Relaxed structures: Ti3AlC2

The amount of Nb in Ti3AlC2 was varied, by putting it in place of one Ti atom (3-fold site) in cells of 36 and 12 atoms. In each cell the atoms and the lattice relaxed.

Ti3AlC2 (P63/mmc), relaxed in LAK (VASP):
{"group": "P6_3/mmc", "cell": {"a": 3.093, "c": 18.748}, "sites": [["Al", "2b", 0, 0, 0.25], ["C", "4f", "1/3", "2/3", 0.0694], ["Ti", "2a", 0, 0, 0], ["Ti", "4f", "1/3", "2/3", 0.6278]]}

Nb substituting for Ti (3-fold site) in Ti3AlC2 (P63/mmc), 5.56% Nb, relaxed in PBE (VASP):
{"group": "P31m", "cell": {"a": 5.344, "c": 18.643}, "sites": [["Al", "3c", 0, 0.3332, 0.7501], ["Al", "3c", 0, 0.3374, 0.2496], ["C", "1a", 0, 0, 0.5697], ["C", "1a", 0, 0, 0.9307], ["C", "2b", "1/3", "2/3", 0.5697], ["C", "2b", "1/3", "2/3", 0.9307], ["C", "3c", 0, 0.6646, 0.4314], ["C", "3c", 0, 0.6669, 0.0694], ["Nb", "1a", 0, 0, 0.3709], ["Ti", "1a", 0, 0, 0.1269], ["Ti", "2b", "1/3", "2/3", 0.1268], ["Ti", "2b", "1/3", "2/3", 0.3725], ["Ti", "3c", 0, 0.3333, 0], ["Ti", "3c", 0, 0.3343, 0.5001], ["Ti", "3c", 0, 0.6666, 0.6269], ["Ti", "3c", 0, 0.6667, 0.8732]]}

Nb substituting for Ti (3-fold site) in Ti3AlC2 (P63/mmc), 16.7% Nb, relaxed in PBE (VASP):
12
Lattice="3.0919 0 0 -1.546 2.6777 0 0 0 18.67" pbc="T T T"
C 0 1.785 1.276
Ti 1.546 0.893 2.352
Al 0 0 4.629
Nb 1.546 0.893 6.914
C 0 1.785 8.106
Ti 0 0 9.357
C 1.546 0.893 10.667
Ti 0 1.785 11.727
Al 0 0 14.01
Ti 0 1.785 16.295
C 1.546 0.893 17.364
Ti 0 0 18.658

Nb substituting for Ti (3-fold site) in Ti3AlC2 (P63/mmc), 16.7% Nb, relaxed in LAK (VASP):
12
Lattice="3.1074 0 0 -1.5537 2.6911 0 0 0 18.7801" pbc="T T T"
C 0 1.794 1.276
Ti 1.554 0.897 2.375
Al 0 0 4.643
Nb 1.554 0.897 6.931
C 0 1.794 8.167
Ti 0 0 9.413
C 1.554 0.897 10.739
Ti 0 1.794 11.821
Al 0 0 14.098
Ti 0 1.794 16.377
C 1.554 0.897 17.464
Ti 0 0 18.767
